Relaxed structures: Cs5H3F2

Biaxial strain was applied to Cs5H3F2 in the (001) plane. Positive strain is tensile. Indices refer to the conventional cell of the ordered crystal (C2/m). On the cubic axes of the simpler crystal in which H and F aren't told apart, (001) is of the type {311}. The atoms and the rest of the lattice relaxed, so that the only stress is the imposed one.

Cs5H3F2 (C2/m), relaxed in r2SCAN+D4 (our DFT code):
{"group": "C2/m", "cell": {"a": 14.433, "b": 4.353, "c": 10.728, "beta": 119.59}, "sites": [["Cs", "2a", 0, 0, 0], ["Cs", "4i", 0.0965, 0.5, 0.3913], ["Cs", "4i", 0.197, 0, 0.8115], ["F", "4i", 0.0986, 0.5, 0.9048], ["H", "2c", 0, 0, 0.5], ["H", "4i", 0.2047, 0, 0.2975]]}

Cs5H3F2 (C2/m), relaxed in LDA (SIESTA):
{"group": "C2/m", "cell": {"a": 13.878, "b": 4.191, "c": 10.299, "beta": 119.54}, "sites": [["Cs", "2a", 0, 0, 0], ["Cs", "4i", 0.096, 0.5, 0.3898], ["Cs", "4i", 0.1967, 0, 0.8132], ["F", "4i", 0.0979, 0.5, 0.9052], ["H", "2c", 0, 0, 0.5], ["H", "4i", 0.2058, 0, 0.2971]]}

Cs5H3F2 (C2/m), -2.4% biaxial strain in the (001) plane, relaxed in r2SCAN (our DFT code):
{"group": "C2/m", "cell": {"a": 14.175, "b": 4.275, "c": 10.953, "beta": 119.51}, "sites": [["Cs", "2a", 0, 0, 0], ["Cs", "4i", 0.0966, 0.5, 0.3917], ["Cs", "4i", 0.1976, 0, 0.8116], ["F", "4i", 0.0984, 0.5, 0.904], ["H", "2c", 0, 0, 0.5], ["H", "4i", 0.2045, 0, 0.2976]]}

Cs5H3F2 (C2/m), -2.4% biaxial strain in the (001) plane, relaxed in PBEsol (our DFT code):
{"group": "C2/m", "cell": {"a": 13.975, "b": 4.214, "c": 10.769, "beta": 119.43}, "sites": [["Cs", "2a", 0, 0, 0], ["Cs", "4i", 0.0971, 0.5, 0.3933], ["Cs", "4i", 0.1981, 0, 0.8092], ["F", "4i", 0.0987, 0.5, 0.9032], ["H", "2c", 0, 0, 0.5], ["H", "4i", 0.2034, 0, 0.2981]]}

Cs5H3F2 (C2/m), -2.4% biaxial strain in the (001) plane, relaxed in r2SCAN+D4 (our DFT code):
{"group": "C2/m", "cell": {"a": 14.088, "b": 4.249, "c": 10.912, "beta": 119.59}, "sites": [["Cs", "2a", 0, 0, 0], ["Cs", "4i", 0.0968, 0.5, 0.3923], ["Cs", "4i", 0.1975, 0, 0.8103], ["F", "4i", 0.0989, 0.5, 0.9044], ["H", "2c", 0, 0, 0.5], ["H", "4i", 0.2044, 0, 0.2982]]}

Cs5H3F2 (C2/m), -2.4% biaxial strain in the (001) plane, relaxed in LDA (SIESTA):
{"group": "C2/m", "cell": {"a": 13.546, "b": 4.09, "c": 10.519, "beta": 119.74}, "sites": [["Cs", "2a", 0, 0, 0], ["Cs", "4i", 0.096, 0.5, 0.3907], ["Cs", "4i", 0.1973, 0, 0.8115], ["F", "4i", 0.0984, 0.5, 0.9049], ["H", "2c", 0, 0, 0.5], ["H", "4i", 0.2054, 0, 0.2983]]}

Cs5H3F2 (C2/m), -1.2% biaxial strain in the (001) plane, relaxed in r2SCAN (our DFT code):
{"group": "C2/m", "cell": {"a": 14.349, "b": 4.328, "c": 10.862, "beta": 119.52}, "sites": [["Cs", "2a", 0, 0, 0], ["Cs", "4i", 0.0964, 0.5, 0.3912], ["Cs", "4i", 0.1974, 0, 0.8121], ["F", "4i", 0.0984, 0.5, 0.9042], ["H", "2c", 0, 0, 0.5], ["H", "4i", 0.2046, 0, 0.2973]]}

Cs5H3F2 (C2/m), -1.2% biaxial strain in the (001) plane, relaxed in PBEsol (our DFT code):
{"group": "C2/m", "cell": {"a": 14.147, "b": 4.266, "c": 10.688, "beta": 119.48}, "sites": [["Cs", "2a", 0, 0, 0], ["Cs", "4i", 0.097, 0.5, 0.3928], ["Cs", "4i", 0.198, 0, 0.8097], ["F", "4i", 0.0987, 0.5, 0.9034], ["H", "2c", 0, 0, 0.5], ["H", "4i", 0.2035, 0, 0.2978]]}

Cs5H3F2 (C2/m), -1.2% biaxial strain in the (001) plane, relaxed in r2SCAN+D4 (our DFT code):
{"group": "C2/m", "cell": {"a": 14.26, "b": 4.301, "c": 10.818, "beta": 119.57}, "sites": [["Cs", "2a", 0, 0, 0], ["Cs", "4i", 0.0967, 0.5, 0.3918], ["Cs", "4i", 0.1973, 0, 0.8109], ["F", "4i", 0.0987, 0.5, 0.9046], ["H", "2c", 0, 0, 0.5], ["H", "4i", 0.2045, 0, 0.2978]]}

Cs5H3F2 (C2/m), -1.2% biaxial strain in the (001) plane, relaxed in LDA (SIESTA):
{"group": "C2/m", "cell": {"a": 13.711, "b": 4.14, "c": 10.409, "beta": 119.63}, "sites": [["Cs", "2a", 0, 0, 0], ["Cs", "4i", 0.096, 0.5, 0.3902], ["Cs", "4i", 0.197, 0, 0.8123], ["F", "4i", 0.0981, 0.5, 0.905], ["H", "2c", 0, 0, 0.5], ["H", "4i", 0.2055, 0, 0.2977]]}

Cs5H3F2 (C2/m), +1.2% biaxial strain in the (001) plane, relaxed in r2SCAN (our DFT code):
{"group": "C2/m", "cell": {"a": 14.697, "b": 4.433, "c": 10.695, "beta": 119.66}, "sites": [["Cs", "2a", 0, 0, 0], ["Cs", "4i", 0.0961, 0.5, 0.3903], ["Cs", "4i", 0.197, 0, 0.8132], ["F", "4i", 0.0983, 0.5, 0.9045], ["H", "2c", 0, 0, 0.5], ["H", "4i", 0.2047, 0, 0.2965]]}

Cs5H3F2 (C2/m), +1.2% biaxial strain in the (001) plane, relaxed in PBEsol (our DFT code):
{"group": "C2/m", "cell": {"a": 14.49, "b": 4.37, "c": 10.545, "beta": 119.71}, "sites": [["Cs", "2a", 0, 0, 0], ["Cs", "4i", 0.0965, 0.5, 0.3919], ["Cs", "4i", 0.1979, 0, 0.8109], ["F", "4i", 0.0986, 0.5, 0.9036], ["H", "2c", 0, 0, 0.5], ["H", "4i", 0.2036, 0, 0.2971]]}

Cs5H3F2 (C2/m), +1.2% biaxial strain in the (001) plane, relaxed in r2SCAN+D4 (our DFT code):
{"group": "C2/m", "cell": {"a": 14.606, "b": 4.406, "c": 10.643, "beta": 119.64}, "sites": [["Cs", "2a", 0, 0, 0], ["Cs", "4i", 0.0964, 0.5, 0.3908], ["Cs", "4i", 0.1969, 0, 0.8121], ["F", "4i", 0.0986, 0.5, 0.9049], ["H", "2c", 0, 0, 0.5], ["H", "4i", 0.2047, 0, 0.2971]]}

Cs5H3F2 (C2/m), +1.2% biaxial strain in the (001) plane, relaxed in LDA (SIESTA):
{"group": "C2/m", "cell": {"a": 14.044, "b": 4.241, "c": 10.196, "beta": 119.5}, "sites": [["Cs", "2a", 0, 0, 0], ["Cs", "4i", 0.096, 0.5, 0.3893], ["Cs", "4i", 0.1964, 0, 0.8141], ["F", "4i", 0.0977, 0.5, 0.9054], ["H", "2c", 0, 0, 0.5], ["H", "4i", 0.2059, 0, 0.2965]]}

Cs5H3F2 (C2/m), +2.4% biaxial strain in the (001) plane, relaxed in r2SCAN (our DFT code):
{"group": "C2/m", "cell": {"a": 14.872, "b": 4.485, "c": 10.622, "beta": 119.8}, "sites": [["Cs", "2a", 0, 0, 0], ["Cs", "4i", 0.0959, 0.5, 0.3899], ["Cs", "4i", 0.197, 0, 0.8138], ["F", "4i", 0.0983, 0.5, 0.9046], ["H", "2c", 0, 0, 0.5], ["H", "4i", 0.2048, 0, 0.2961]]}

Cs5H3F2 (C2/m), +2.4% biaxial strain in the (001) plane, relaxed in PBEsol (our DFT code):
{"group": "C2/m", "cell": {"a": 14.662, "b": 4.421, "c": 10.485, "beta": 119.9}, "sites": [["Cs", "2a", 0, 0, 0], ["Cs", "4i", 0.0962, 0.5, 0.3914], ["Cs", "4i", 0.198, 0, 0.8115], ["F", "4i", 0.0986, 0.5, 0.9037], ["H", "2c", 0, 0, 0.5], ["H", "4i", 0.2036, 0, 0.2968]]}

Cs5H3F2 (C2/m), +2.4% biaxial strain in the (001) plane, relaxed in r2SCAN+D4 (our DFT code):
{"group": "C2/m", "cell": {"a": 14.78, "b": 4.458, "c": 10.564, "beta": 119.74}, "sites": [["Cs", "2a", 0, 0, 0], ["Cs", "4i", 0.0962, 0.5, 0.3904], ["Cs", "4i", 0.1968, 0, 0.8127], ["F", "4i", 0.0985, 0.5, 0.905], ["H", "2c", 0, 0, 0.5], ["H", "4i", 0.2048, 0, 0.2967]]}

Cs5H3F2 (C2/m), +2.4% biaxial strain in the (001) plane, relaxed in LDA (SIESTA):
{"group": "C2/m", "cell": {"a": 14.212, "b": 4.291, "c": 10.096, "beta": 119.49}, "sites": [["Cs", "2a", 0, 0, 0], ["Cs", "4i", 0.0959, 0.5, 0.3887], ["Cs", "4i", 0.1962, 0, 0.815], ["F", "4i", 0.0975, 0.5, 0.9056], ["H", "2c", 0, 0, 0.5], ["H", "4i", 0.2061, 0, 0.2958]]}

Cs5H3F2 (C2/m), +2.4% biaxial strain in the (001) plane, other dimensions held, relaxed in r2SCAN (our DFT code):
{"group": "C2/m", "cell": {"a": 14.871, "b": 4.485, "c": 10.84, "beta": 120.16}, "sites": [["Cs", "2a", 0, 0, 0], ["Cs", "4i", 0.0956, 0.5, 0.3898], ["Cs", "4i", 0.1972, 0, 0.8144], ["F", "4i", 0.0986, 0.5, 0.9045], ["H", "2c", 0, 0, 0.5], ["H", "4i", 0.2044, 0, 0.2958]]}

Cs5H3F2 (C2/m), +2.4% biaxial strain in the (001) plane, other dimensions held, relaxed in PBEsol (our DFT code):
{"group": "C2/m", "cell": {"a": 14.662, "b": 4.421, "c": 10.676, "beta": 120.15}, "sites": [["Cs", "2a", 0, 0, 0], ["Cs", "4i", 0.0959, 0.5, 0.3912], ["Cs", "4i", 0.1981, 0, 0.8121], ["F", "4i", 0.0988, 0.5, 0.9038], ["H", "2c", 0, 0, 0.5], ["H", "4i", 0.2034, 0, 0.2965]]}

Cs5H3F2 (C2/m), +2.4% biaxial strain in the (001) plane, other dimensions held, relaxed in r2SCAN+D4 (our DFT code):
{"group": "C2/m", "cell": {"a": 14.779, "b": 4.458, "c": 10.79, "beta": 120.18}, "sites": [["Cs", "2a", 0, 0, 0], ["Cs", "4i", 0.0959, 0.5, 0.3903], ["Cs", "4i", 0.1969, 0, 0.8134], ["F", "4i", 0.0987, 0.5, 0.905], ["H", "2c", 0, 0, 0.5], ["H", "4i", 0.2046, 0, 0.2964]]}

Cs5H3F2 (C2/m), +2.4% biaxial strain in the (001) plane, other dimensions held, relaxed in LDA (SIESTA):
{"group": "C2/m", "cell": {"a": 14.21, "b": 4.291, "c": 10.358, "beta": 120.13}, "sites": [["Cs", "2a", 0, 0, 0], ["Cs", "4i", 0.0955, 0.5, 0.3886], ["Cs", "4i", 0.1963, 0, 0.8158], ["F", "4i", 0.0977, 0.5, 0.9056], ["H", "2c", 0, 0, 0.5], ["H", "4i", 0.206, 0, 0.2956]]}
